Relaxed structures: Sn5Ge3O8

In Sn5Ge3O8, one Sn atom in 10 (site 4 of 5) was replaced by Sb or Pb. All runs used one cell of 32 atoms, in which the atoms and the lattice relaxed.

Sb substituting for Sn (site 4 of 5) in Sn5Ge3O8 (Pmm2), 1 in 10, relaxed in r2SCAN+rVV10 (VASP):
{"group": "Fmm2", "cell": {"a": 10.426, "b": 10.456, "c": 18.19}, "sites": [["Ge", "4a", 0, 0, 0.0543], ["Ge", "4a", 0, 0, 0.5545], ["Ge", "8d", 0.2452, 0, 0.6932], ["Ge", "8d", 0.2495, 0, 0.447], ["O", "16e", 0.124, 0.1202, 0.2497], ["O", "16e", 0.1248, 0.12, 0.5007], ["O", "16e", 0.1253, 0.1203, 0.9999], ["O", "16e", 0.129, 0.1232, 0.7475], ["Sb", "4a", 0, 0, 0.3082], ["Sn", "4a", 0, 0, 0.8152], ["Sn", "8b", 0.25, 0.25, 0.0671], ["Sn", "8b", 0.25, 0.25, 0.3164], ["Sn", "8c", 0, 0.2473, 0.6806], ["Sn", "8c", 0, 0.2492, 0.9342]]}

Sb substituting for Sn (site 4 of 5) in Sn5Ge3O8 (Pmm2), 1 in 10, relaxed in rev-vdW-DF2 (VASP):
{"group": "Fmm2", "cell": {"a": 10.575, "b": 10.598, "c": 18.492}, "sites": [["Ge", "4a", 0, 0, 0.0541], ["Ge", "4a", 0, 0, 0.5543], ["Ge", "8d", 0.2447, 0, 0.6933], ["Ge", "8d", 0.2497, 0, 0.447], ["O", "16e", 0.1238, 0.1204, 0.2499], ["O", "16e", 0.1248, 0.1201, 0.5007], ["O", "16e", 0.1253, 0.1205, 0.9998], ["O", "16e", 0.1291, 0.1234, 0.7475], ["Sb", "4a", 0, 0, 0.3074], ["Sn", "4a", 0, 0, 0.8145], ["Sn", "8b", 0.25, 0.25, 0.0661], ["Sn", "8b", 0.25, 0.25, 0.3158], ["Sn", "8c", 0, 0.2476, 0.6815], ["Sn", "8c", 0, 0.2497, 0.9352]]}

Pb substituting for Sn (site 4 of 5) in Sn5Ge3O8 (Pmm2), 1 in 10, relaxed in r2SCAN+rVV10 (VASP):
{"group": "Fmm2", "cell": {"a": 10.494, "b": 10.506, "c": 18.63}, "sites": [["Ge", "4a", 0, 0, 0.0537], ["Ge", "4a", 0, 0, 0.5544], ["Ge", "8d", 0.2492, 0, 0.1947], ["Ge", "8d", 0.2493, 0, 0.4498], ["O", "16e", 0.1249, 0.1199, 0.0007], ["O", "16e", 0.1251, 0.1203, 0.5014], ["O", "16e", 0.1261, 0.1219, 0.7473], ["O", "16e", 0.1307, 0.1249, 0.2452], ["Pb", "4a", 0, 0, 0.3191], ["Sn", "4a", 0, 0, 0.8103], ["Sn", "8b", 0.25, 0.25, 0.0661], ["Sn", "8b", 0.25, 0.25, 0.3095], ["Sn", "8c", 0, 0.2474, 0.9384], ["Sn", "8c", 0, 0.2495, 0.1836]]}

Pb substituting for Sn (site 4 of 5) in Sn5Ge3O8 (Pmm2), 1 in 10, relaxed in rev-vdW-DF2 (VASP):
{"group": "Fmm2", "cell": {"a": 10.633, "b": 10.642, "c": 18.963}, "sites": [["Ge", "4a", 0, 0, 0.0533], ["Ge", "4a", 0, 0, 0.5538], ["Ge", "8d", 0.2495, 0, 0.4498], ["Ge", "8d", 0.2497, 0, 0.1951], ["O", "16e", 0.1249, 0.1201, 0.0007], ["O", "16e", 0.1251, 0.1204, 0.5013], ["O", "16e", 0.1261, 0.122, 0.7475], ["O", "16e", 0.1305, 0.125, 0.2456], ["Pb", "4a", 0, 0, 0.3174], ["Sn", "4a", 0, 0, 0.81], ["Sn", "8b", 0.25, 0.25, 0.0649], ["Sn", "8b", 0.25, 0.25, 0.3091], ["Sn", "8c", 0, 0.248, 0.9391], ["Sn", "8c", 0, 0.2499, 0.1845]]}
